Relaxed structures: SrAl4

In SrAl4, one Sr atom in 5 was replaced by Na or Ba. All runs used one cell of 25 atoms, in which the atoms and the lattice relaxed.

Na substituting for Sr in SrAl4 (I4/mmm), 1 in 5, relaxed in PBEsol (GPAW):
{"group": "I4/m", "cell": {"a": 9.784, "c": 11.324}, "sites": [["Al", "4d", 0, 0.5, 0.25], ["Al", "4e", 0, 0, 0.3858], ["Al", "16i", 0.0983, 0.7032, 0.1147], ["Al", "16i", 0.1005, 0.2006, 0.2518], ["Na", "2a", 0, 0, 0], ["Sr", "8h", 0.0994, 0.6992, 0.5]]}

Ba substituting for Sr in SrAl4 (I4/mmm), 1 in 5, relaxed in PBEsol (GPAW):
{"group": "I4/m", "cell": {"a": 9.924, "c": 11.213}, "sites": [["Al", "4d", 0, 0.5, 0.25], ["Al", "4e", 0, 0, 0.3833], ["Al", "16i", 0.0999, 0.2008, 0.2495], ["Al", "16i", 0.101, 0.6983, 0.1162], ["Ba", "2a", 0, 0, 0], ["Sr", "8h", 0.1001, 0.7003, 0.5]]}
